Computed properties of Zn2Ge2Sb3P (C2)

This crystal was built from ZnGeP2 (I-42d) by replacing 75% of the P by Sb in an ordered pattern.

Method
The geometry is from r2SCAN (our DFT code, 500 eV cutoff) under symmetry constraints. Values from the hybrid HSE06 (VASP) and PBEsol (our DFT code) follow a separate relaxation.

Computing times, on virtual CPUs of a shared AMD EPYC server
Method | k-points | One run
r2SCAN (our DFT code) | 6×6×6 | 2.5 min on 1 CPU
PBEsol (our DFT code) | 6×6×6 | 1.9 min on 1 CPU
rSCAN (VASP) | 6×6×6 | not given
HSE06 (VASP) | 3×3×3 | not given
One run is the wall time to compute the 8-atom cell from scratch, at fixed geometry with those k-points, plus any analysis of its bands, orbitals and charges, which differs between methods. Semilocal runs correct the energies, forces and stresses of HSE06 (VASP) for a coarse k-mesh, and a single run's time leaves them out.

Spin-orbit coupling is left out of the properties listed below, though the crystal holds Sb. The formation energy's elemental references include orthorhombic P. The HSE06 k-mesh is coarse, which can put its gap about 0.05 eV off.

Structure
The crystal is monoclinic (C2). Its primitive cell in extended XYZ format, in Å:
8
Lattice="-2.9858 2.93 5.8693 2.9858 -3.0001 5.9048 2.9858 3.0001 -5.9048" pbc="T T T"
Sb 1.476 1.51 4.412
Sb 4.463 1.474 1.463
Sb 1.476 1.438 -1.487
P -1.467 1.439 7.35
Zn 0.132 3.09 2.808
Zn 0.132 5.788 0.082
Ge 2.866 -0.122 2.882
Ge 2.866 3.07 0.043

Zn has 1 P at 2.37 and 3 Sb at 2.61 to 2.67 Å; Ge has 1 P at 2.38 and 3 Sb at 2.63 to 2.67 Å.

Properties
Property | r2SCAN | HSE06 | PBEsol
Band gap (eV) | 0.43 | 0.81 | 0.12
Formation energy (eV/atom) | −0.084 | −0.090 | −0.011
Volume per atom (Å³) | 26.06 | 26.21 | 25.70
Bulk modulus (GPa) | 59 | n/a | 58
Harmonic-mean hole mass (m_e) | 0.09 | 0.12 | n/a
Shear modulus (GPa) | 36 | n/a | 33

In r2SCAN the gap is nearly direct; the valence edge is mainly Sb p.

Stability
At 0 K, PBEsol finds no imaginary vibration at the zone centre. Its r2SCAN energy of mixing from ZnGeP2 and ZnGeSb2 in the I-42d structure is +27 meV/atom.